HfTi2Si3C6 (Cm)

This crystal was modelled from HfSiC2 (R3m; itself made from SiC by substitution) by replacing 66.7% of the Hf by Ti in an ordered pattern.

VASP relaxed the cell in PBE, with PBE PAW potentials (C, Si, Ti_sv, Hf_pv), a 520 eV cutoff, Gaussian smearing of 0.02 eV. That geometry also served for mBJ (VASP). A copy was also relaxed with the machine-learned potential PET-MAD-S 1.6+D3(BJ).

Computing times, on virtual CPUs of a shared server
Method | k-points | One run
PBE (VASP) | 5×5×5 | 3.7 min on 1 CPU
mBJ (VASP) | 5×5×5 | 14 min on 2 CPUs
PET-MAD-S 1.6+D3(BJ) | n/a | under 1 s on 1 CPU
One run is the wall time to compute the 12-atom cell from scratch, at fixed geometry with those k-points, plus any analysis of its bands, orbitals and charges, which differs between methods.

The formation energy's elemental references include diamond-cubic C.

The crystal is monoclinic (Cm). Its primitive cell in POSCAR format:
HfTi2Si3C6
1.0
-4.8425 -2.7958 0.0023
4.8429 -2.7966 -0.0012
1.6122 0.9308 5.4455
C Si Ti Hf
6 3 2 1
Direct
0.0096 0.0181 0.9768
0.3088 0.6667 0.9759
0.6581 0.3152 0.9768
0.5058 0.9984 0.5166
0.8403 0.6667 0.5266
0.174 0.3349 0.5166
0.878 0.0037 0.6266
0.2074 0.6667 0.6262
0.541 0.3297 0.6266
0.3754 0.9992 0.1274
0.0428 0.3341 0.1274
0.7088 0.6667 0.1265

Method | Band gap (eV) | Formation energy (eV/atom) | Volume per atom (Å³) | Bulk modulus (GPa)
PBE | 1.19 | −0.102 | 12.29 | n/a
mBJ | 1.68 | n/a | n/a | n/a
PET-MAD-S 1.6+D3(BJ) | n/a | −0.203 | 12.00 | 188

In PBE the gap is nearly direct in this ordered cell; the conduction edge is mainly Ti d and Hf d.

At 0 K, PBE finds no imaginary vibration at the zone centre. Its PBE energy of mixing from HfSiC2 and TiSiC2 in the R3m structure is −4 meV/atom.